Relaxed structures: Cu2ZnO4

In Cu2ZnO4, one Zn atom in 4 (6-fold site) was replaced by Al, Ga or Au. All runs used one cell of 28 atoms, in which the atoms and the lattice relaxed.

Cu2ZnO4 (R3m), relaxed in r2SCAN+SOC:
{"group": "R3m", "cell": {"a": 5.849, "c": 14.348}, "sites": [["Cu", "3a", 0, 0, 0.0016], ["Cu", "9b", 0, 0.5, 0.1211], ["O", "3a", 0, 0, 0.3712], ["O", "3a", 0, 0, 0.8734], ["O", "9b", 0.026, 0.513, 0.3846], ["O", "9b", 0.1819, 0.3638, 0.1929], ["Zn", "3a", 0, 0, 0.2373], ["Zn", "3a", 0, 0, 0.6215]]}

Cu2ZnO4 (R3m), relaxed in HSE06:
{"group": "R3m", "cell": {"a": 5.882, "c": 14.537}, "sites": [["Cu", "3a", 0, 0, 0.0196], ["Cu", "9b", 0.0038, 0.5019, 0.1181], ["O", "3a", 0, 0, 0.358], ["O", "3a", 0, 0, 0.9005], ["O", "9b", 0.0422, 0.5211, 0.3885], ["O", "9b", 0.1859, 0.3718, 0.1844], ["Zn", "3a", 0, 0, 0.2313], ["Zn", "3a", 0, 0, 0.6186]]}

Al substituting for Zn (6-fold site) in Cu2ZnO4 (R3m), 1 in 4, relaxed in r2SCAN:
28
Lattice="5.8517 0 0 -2.9258 5.0677 0 2.9258 -1.6892 9.4122" pbc="T T T"
O 0 3.378 0.628
O 1.553 0.897 0.723
O 4.299 0.897 0.723
O 2.926 3.275 0.723
Cu 2.926 -0.002 1.742
Cu 1.461 2.535 1.742
Cu 4.39 2.535 1.742
O 2.926 1.689 2.858
O 0 1.891 2.89
O -1.288 4.122 2.89
O 1.288 4.122 2.89
Zn 5.852 0 3.379
Al 0 3.378 4.058
Cu 2.926 1.689 4.719
O 2.926 -0.197 5.263
O 5.852 0 5.299
O 1.292 2.633 5.263
O 4.56 2.633 5.263
Cu 4.381 -0.849 6.38
Cu 7.322 -0.849 6.38
Cu 5.852 1.698 6.38
O 1.351 0.78 7.421
O 4.501 0.78 7.421
O 2.926 3.508 7.421
O 0 3.378 7.551
Zn 2.926 1.689 8.101
Zn 5.852 0 8.766
Cu 0 3.378 9.406

Al substituting for Zn (6-fold site) in Cu2ZnO4 (R3m), 1 in 4, relaxed in PBEsol:
28
Lattice="5.8453 0 0 -2.9227 5.0622 0 2.9227 -1.6874 9.4026" pbc="T T T"
O 0 3.375 0.638
O 1.545 0.892 0.713
O 4.3 0.892 0.713
O 2.923 3.278 0.713
Cu 2.923 -0.005 1.738
Cu 1.457 2.534 1.738
Cu 4.389 2.534 1.738
O 2.923 1.687 2.829
O 0 1.883 2.891
O -1.292 4.121 2.891
O 1.292 4.121 2.891
Zn 5.845 0 3.385
Al 0 3.375 4.058
Cu 2.923 1.687 4.695
O 2.923 -0.186 5.257
O 5.845 0 5.312
O 1.3 2.624 5.257
O 4.545 2.624 5.257
Cu 4.377 -0.848 6.378
Cu 7.314 -0.848 6.378
Cu 5.845 1.695 6.378
O 1.35 0.779 7.426
O 4.496 0.779 7.426
O 2.923 3.504 7.426
O 0 3.375 7.529
Zn 2.923 1.687 8.092
Zn 5.845 0 8.764
Cu 0 3.375 9.386

Al substituting for Zn (6-fold site) in Cu2ZnO4 (R3m), 1 in 4, relaxed in HSE06:
28
Lattice="5.8883 0 0 -2.9442 5.0994 0 2.9442 -1.6998 9.4292" pbc="T T T"
Cu 5.888 0 0.168
O 0 3.4 0.437
O 1.64 0.947 0.827
O 4.249 0.947 0.827
O 2.944 3.206 0.827
Cu 2.944 -0.004 1.756
Cu 1.468 2.552 1.756
Cu 4.42 2.552 1.756
O 0 1.949 2.801
O -1.256 4.125 2.801
O 1.256 4.125 2.801
O 2.944 1.7 3.182
Zn 5.888 0 3.263
Al 0 3.4 4.043
Cu 2.944 1.7 4.939
O 5.888 0 5.094
O 2.944 -0.26 5.33
O 1.247 2.68 5.33
O 4.641 2.68 5.33
Cu 4.42 -0.848 6.342
Cu 7.356 -0.848 6.342
Cu 5.888 1.695 6.342
O 1.316 0.76 7.308
O 4.572 0.76 7.308
O 2.944 3.58 7.308
O 0 3.4 7.824
Zn 2.944 1.7 8.02
Zn 5.888 0 8.764

Ga substituting for Zn (6-fold site) in Cu2ZnO4 (R3m), 1 in 4, relaxed in r2SCAN:
28
Lattice="5.8612 0 0 -2.9306 5.0759 0 2.9306 -1.692 9.4983" pbc="T T T"
Cu 0 0 -0.001
O 0 3.384 0.608
O 1.562 0.902 0.717
O 4.299 0.902 0.717
O 2.931 3.273 0.717
Cu 2.931 0.003 1.733
Cu 1.468 2.537 1.733
Cu 4.393 2.537 1.733
O 0 1.866 2.85
O -1.314 4.143 2.85
O 1.314 4.143 2.85
O 2.931 1.692 2.888
Zn 5.861 0 3.425
Ga 0 3.384 4.096
Cu 2.931 1.692 4.746
O 5.861 0 5.343
O 2.931 -0.166 5.38
O 1.321 2.621 5.38
O 4.54 2.621 5.38
Cu 4.393 -0.848 6.464
Cu 7.33 -0.848 6.464
Cu 5.861 1.696 6.464
O 1.347 0.778 7.5
O 4.514 0.778 7.5
O 2.931 3.52 7.5
O 0 3.384 7.646
Zn 2.931 1.692 8.168
Zn 5.861 0 8.847

Ga substituting for Zn (6-fold site) in Cu2ZnO4 (R3m), 1 in 4, relaxed in PBEsol:
28
Lattice="5.8536 0 0 -2.9268 5.0693 0 2.9268 -1.6898 9.4899" pbc="T T T"
O 0 3.38 0.62
O 1.553 0.896 0.706
O 4.301 0.896 0.706
O 2.927 3.277 0.706
Cu 2.927 0 1.729
Cu 1.463 2.535 1.729
Cu 4.39 2.535 1.729
O 0 1.858 2.85
O -1.318 4.14 2.85
O 1.318 4.14 2.85
O 2.927 1.69 2.857
Zn 5.854 0 3.434
Ga 0 3.38 4.098
Cu 2.927 1.69 4.719
O 2.927 -0.154 5.375
O 5.854 0 5.358
O 1.33 2.612 5.375
O 4.523 2.612 5.375
Cu 4.388 -0.846 6.462
Cu 7.319 -0.846 6.462
Cu 5.854 1.692 6.462
O 1.346 0.777 7.508
O 4.507 0.777 7.508
O 2.927 3.515 7.508
O 0 3.38 7.62
Zn 2.927 1.69 8.163
Zn 5.854 0 8.847
Cu 0 3.38 9.476

Au substituting for Zn (6-fold site) in Cu2ZnO4 (R3m), 1 in 4, relaxed in r2SCAN:
28
Lattice="5.8698 0 0 -2.9349 5.0834 0 2.9349 -1.6945 9.7356" pbc="T T T"
O 1.53 0.883 0.638
O 4.34 0.883 0.638
O 2.935 3.317 0.638
O 0 3.389 0.731
Cu 2.935 0.021 1.699
Cu 1.486 2.531 1.699
Cu 4.384 2.531 1.699
O 2.935 1.694 2.776
O 0 1.827 2.943
O -1.353 4.17 2.943
O 1.353 4.17 2.943
Zn 5.87 0 3.7
Au 0 3.389 4.22
Cu 2.935 1.694 4.7
O 2.935 -0.121 5.495
O 1.363 2.602 5.495
O 4.507 2.602 5.495
O 5.87 0 5.627
Cu 4.4 -0.849 6.709
Cu 7.34 -0.849 6.709
Cu 5.87 1.697 6.709
O 1.379 0.796 7.753
O 4.491 0.796 7.753
O 0 3.389 7.761
O 2.935 3.491 7.753
Zn 2.935 1.694 8.468
Zn 5.87 0 9.059
Cu 0 3.389 9.673

Au substituting for Zn (6-fold site) in Cu2ZnO4 (R3m), 1 in 4, relaxed in PBEsol:
28
Lattice="5.8592 0 0 -2.9296 5.0742 0 2.9296 -1.6914 9.72" pbc="T T T"
O 1.528 0.882 0.644
O 4.331 0.882 0.644
O 2.93 3.309 0.644
O 0 3.383 0.719
Cu 2.93 0.018 1.699
Cu 1.481 2.528 1.699
Cu 4.378 2.528 1.699
O 2.93 1.691 2.785
O 0 1.825 2.922
O -1.349 4.162 2.922
O 1.349 4.162 2.922
Zn 5.859 0 3.683
Au 0 3.383 4.213
Cu 2.93 1.691 4.703
O 2.93 -0.117 5.496
O 1.364 2.595 5.496
O 4.496 2.595 5.496
O 5.859 0 5.609
Cu 4.395 -0.845 6.694
Cu 7.323 -0.845 6.694
Cu 5.859 1.69 6.694
O 1.373 0.793 7.744
O 4.486 0.793 7.744
O 0 3.383 7.747
O 2.93 3.488 7.744
Zn 2.93 1.691 8.451
Zn 5.859 0 9.052
Cu 0 3.383 9.65

Au substituting for Zn (6-fold site) in Cu2ZnO4 (R3m), 1 in 4, relaxed in r2SCAN+SOC:
28
Lattice="5.8701 0 0 -2.9351 5.0837 0 2.9351 -1.6946 9.7336" pbc="T T T"
O 1.528 0.882 0.635
O 4.342 0.882 0.635
O 2.935 3.319 0.635
O 0 3.389 0.734
Cu 2.935 0.021 1.697
Cu 1.485 2.532 1.697
Cu 4.385 2.532 1.697
O 2.935 1.695 2.768
O 0 1.827 2.95
O -1.353 4.17 2.95
O 1.353 4.17 2.95
Zn 5.87 0 3.704
Au 0 3.389 4.219
Cu 2.935 1.695 4.691
O 2.935 -0.122 5.489
O 1.362 2.603 5.489
O 4.508 2.603 5.489
O 5.87 0 5.631
Cu 4.4 -0.849 6.708
Cu 7.341 -0.849 6.708
Cu 5.87 1.698 6.708
O 1.38 0.797 7.753
O 4.491 0.797 7.753
O 0 3.389 7.756
O 2.935 3.491 7.753
Zn 2.935 1.695 8.466
Zn 5.87 0 9.057
Cu 0 3.389 9.671

Au substituting for Zn (6-fold site) in Cu2ZnO4 (R3m), 1 in 4, relaxed in HSE06 (doubtful: this method may have relaxed the cell to another structure than the given one):
28
Lattice="5.8368 0 0 -2.9184 5.0548 0 2.9184 -1.6849 10.1693" pbc="T T T"
Cu 5.837 0 0.346
O 1.525 0.881 0.647
O 4.311 0.881 0.647
O 2.918 3.293 0.647
O 0 3.37 0.976
Cu 2.918 0.009 1.812
Cu 1.467 2.523 1.812
Cu 4.37 2.523 1.812
O 2.918 1.685 2.68
O 0 1.8 3.193
O -1.36 4.155 3.193
O 1.36 4.155 3.193
Zn 5.837 0 3.983
Au 0 3.37 4.39
Cu 2.918 1.685 4.715
O 2.918 -0.122 5.557
O 1.354 2.588 5.557
O 4.483 2.588 5.557
O 5.837 0 6.135
Cu 4.379 -0.842 6.964
Cu 7.295 -0.842 6.964
Cu 5.837 1.684 6.964
O 0 3.37 7.705
O 1.383 0.798 8.169
O 4.454 0.798 8.169
O 2.918 3.458 8.169
Zn 2.918 1.685 8.799
Zn 5.837 0 9.402
